Relaxed structures: ZrMoSe2Te2

Sheets with different numbers of (100) layers were taken from layered ZrMoSe2Te2, stacked as in the bulk. Indices refer to the conventional cell of the ordered crystal (Cm). Each sheet stands free in vacuum, and its atoms and in-plane lattice relaxed.

A sheet of ZrMoSe2Te2 (Cm), 1 layer, relaxed in PBE+D3(BJ) (GPAW):
6
Lattice="3.2105 0 0 0 6.321 0 0 0 17.0471" pbc="T T F"
Te 1.605 5.398 6.472
Se 0 2.044 6.826
Mo 1.605 1.074 8.521
Zr 0 4.06 8.521
Se 0 2.044 10.217
Te 1.605 5.398 10.57

A sheet of ZrMoSe2Te2 (Cm), 2 layers, relaxed in PBE+D3(BJ) (GPAW):
12
Lattice="3.2062 0 0 0 6.3288 0 0 0 24.077" pbc="T T F"
Te 1.603 5.399 6.437
Se 0 2.028 6.799
Mo 1.603 1.061 8.501
Zr 0 4.054 8.477
Se 0 2.053 10.184
Te 1.603 5.374 10.528
Te 0 0.65 13.557
Se 1.603 3.608 13.878
Mo 0 2.644 15.585
Zr 1.603 5.619 15.582
Se 1.603 3.611 17.282
Te 0 0.641 17.627
